Relaxed structures: MoSeTe

One point defect at a time was put into MoSeTe: Te vacancy; O interstitial; Cu interstitial. The perfect cell has 24 atoms. Its lattice was held, and the atoms relaxed.

MoSeTe (P-3m1), relaxed in LDA (SIESTA):
{"group": "P-3m1", "cell": {"a": 3.39, "c": 13.266}, "sites": [["Mo", "2d", "1/3", "2/3", 0.7344], ["Se", "2d", "1/3", "2/3", 0.3882], ["Te", "2d", "1/3", "2/3", 0.1246]]}

A neutral O interstitial in MoSeTe (P-3m1), 24-atom cell, relaxed in rev-vdW-DF2 (VASP):
25
Lattice="6.838 0 0 -3.419 5.9219 0 0 0 13.5704" pbc="T T T"
Te 1.761 0.944 1.921
Te 5.213 0.944 1.921
Te 0.068 3.913 1.919
Te 3.487 3.923 1.917
Mo 0.068 1.934 3.794
Mo 3.487 1.937 3.772
Mo -1.648 4.902 3.791
Mo 1.784 4.902 3.791
Se 1.781 0.952 5.401
Se 5.193 0.953 5.401
Se 0.068 3.914 5.399
Se 3.487 3.906 5.401
Se 0.069 1.959 8.31
Se -1.623 4.887 8.309
Se 1.76 4.886 8.309
Se 3.488 1.937 8.385
Mo 1.691 0.899 9.945
Mo 5.285 0.899 9.945
Mo 3.488 4.012 9.947
Mo 0.069 3.911 9.984
Te 3.488 1.933 11.544
Te 0.069 1.937 11.877
Te -1.64 4.899 11.879
Te 1.778 4.899 11.879
O 3.486 1.869 13.398

A neutral Cu interstitial in MoSeTe (P-3m1), 24-atom cell, relaxed in rev-vdW-DF2 (VASP):
25
Lattice="6.838 0 0 -3.419 5.9219 0 0 0 13.5704" pbc="T T T"
Te 1.71 1.066 1.715
Te 5.129 1.066 1.714
Te 0 4.027 1.709
Te 3.419 4.027 1.715
Mo 0 2.057 3.586
Mo 3.42 2.053 3.563
Mo -1.706 5.012 3.586
Mo 1.706 5.012 3.586
Se 1.703 1.063 5.216
Se 5.135 1.062 5.216
Se 0 4.027 5.219
Se 3.419 4.034 5.216
Cu -0.001 0.079 6.846
Se 0 2.045 8.479
Se 3.419 2.053 8.476
Se -1.716 5.018 8.479
Se 1.716 5.018 8.479
Mo 1.712 1.068 10.109
Mo 5.125 1.068 10.109
Mo 0 4.027 10.132
Mo 3.419 4.023 10.109
Te 0 2.053 11.981
Te 3.419 2.053 11.986
Te -1.71 5.014 11.981
Te 1.71 5.014 11.981

A neutral Cu interstitial in MoSeTe (P-3m1), 24-atom cell, relaxed in LDA (SIESTA):
25
Lattice="6.7806 0 0 -3.3903 5.8721 0 0 0 13.2656" pbc="T T T"
Te 1.693 1.056 1.642
Te 5.087 1.056 1.642
Te 0 3.993 1.629
Te 3.39 3.996 1.642
Mo 0 2.049 3.514
Mo 3.39 2.036 3.491
Mo -1.684 4.965 3.514
Mo 1.684 4.965 3.514
Se 1.696 1.058 5.137
Se 5.084 1.058 5.137
Se 3.39 3.992 5.137
Se 0 3.993 5.159
Cu -0.001 0.079 6.694
Se 3.391 2.035 8.228
Se 0 2.037 8.251
Se -1.694 4.971 8.251
Se 1.694 4.971 8.251
Mo 1.707 1.064 9.873
Mo 5.074 1.064 9.873
Mo 0 3.993 9.897
Mo 3.39 3.979 9.873
Te 0 2.034 11.746
Te -1.697 4.973 11.746
Te 1.697 4.973 11.746
Te 3.391 2.035 11.759
